Relaxed structures: InP

The amount of Ir in InP was varied, by putting it in place of one In atom in cells of 32, 16 and 8 atoms. In each cell the atoms and the lattice relaxed.

Ir substituting for In in InP (Fm-3m), 6.25% Ir, relaxed in r2SCAN (VASP):
{"group": "R3m", "cell": {"a": 15.489, "c": 9.491}, "sites": [["In", "9b", 0.0123, 0.5061, 0.9921], ["In", "9b", 0.0824, 0.1648, 0.6689], ["In", "9b", 0.1669, 0.0835, 0.3322], ["In", "18c", 0.0847, 0.4172, 0.6632], ["Ir", "3a", 0, 0, 0.009], ["P", "3a", 0, 0, 0.4846], ["P", "9b", 0.0775, 0.155, 0.148], ["P", "9b", 0.1409, 0.0705, 0.8563], ["P", "9b", 0.169, 0.3381, 0.8368], ["P", "18c", 0.0006, 0.2496, 0.5075]]}

Ir substituting for In in InP (Fm-3m), 6.25% Ir, relaxed in PBEsol (VASP):
{"group": "R3m", "cell": {"a": 15.38, "c": 9.424}, "sites": [["In", "9b", 0.0079, 0.5039, 0.9967], ["In", "9b", 0.0824, 0.1648, 0.6669], ["In", "9b", 0.1675, 0.0837, 0.3318], ["In", "18c", 0.0002, 0.2498, 0.9969], ["Ir", "3a", 0, 0, 0.0084], ["P", "3a", 0, 0, 0.4884], ["P", "9b", 0.0761, 0.1522, 0.1476], ["P", "9b", 0.1423, 0.0712, 0.8554], ["P", "9b", 0.1681, 0.3362, 0.8328], ["P", "18c", 0.0839, 0.4168, 0.1712]]}

Ir substituting for In in InP (Fm-3m), 12.5% Ir, relaxed in r2SCAN (VASP):
{"group": "Fm-3m", "cell": {"a": 10.896}, "sites": [["In", "4b", 0, 0, 0.5], ["In", "24d", 0, 0.25, 0.25], ["Ir", "4a", 0, 0, 0], ["P", "8c", 0.25, 0.25, 0.25], ["P", "24e", 0, 0, 0.2236]]}

Ir substituting for In in InP (Fm-3m), 12.5% Ir, relaxed in PBEsol (VASP):
{"group": "Fm-3m", "cell": {"a": 10.834}, "sites": [["In", "4b", 0, 0, 0.5], ["In", "24d", 0, 0.25, 0.25], ["Ir", "4a", 0, 0, 0], ["P", "8c", 0.25, 0.25, 0.25], ["P", "24e", 0, 0, 0.2223]]}

Ir substituting for In in InP (Fm-3m), 25% Ir, relaxed in r2SCAN (VASP):
{"group": "R3m", "cell": {"a": 7.639, "c": 9.572}, "sites": [["In", "9b", 0.0002, 0.5001, 0.0083], ["Ir", "3a", 0, 0, 0.0166], ["P", "3a", 0, 0, 0.5057], ["P", "9b", 0.1892, 0.3784, 0.8106]]}

Ir substituting for In in InP (Fm-3m), 25% Ir, relaxed in PBEsol (VASP):
{"group": "R3m", "cell": {"a": 7.59, "c": 9.328}, "sites": [["In", "9b", 0.0005, 0.5002, 0.0123], ["Ir", "3a", 0, 0, 0.0031], ["P", "3a", 0, 0, 0.5098], ["P", "9b", 0.1917, 0.3833, 0.8097]]}

Ir substituting for In in InP (Fm-3m), 25% Ir, relaxed in rSCAN (VASP):
{"group": "R3m", "cell": {"a": 7.63, "c": 9.573}, "sites": [["In", "9b", 0.0002, 0.5001, 0.0078], ["Ir", "3a", 0, 0, 0.0172], ["P", "3a", 0, 0, 0.5055], ["P", "9b", 0.1888, 0.3777, 0.811]]}
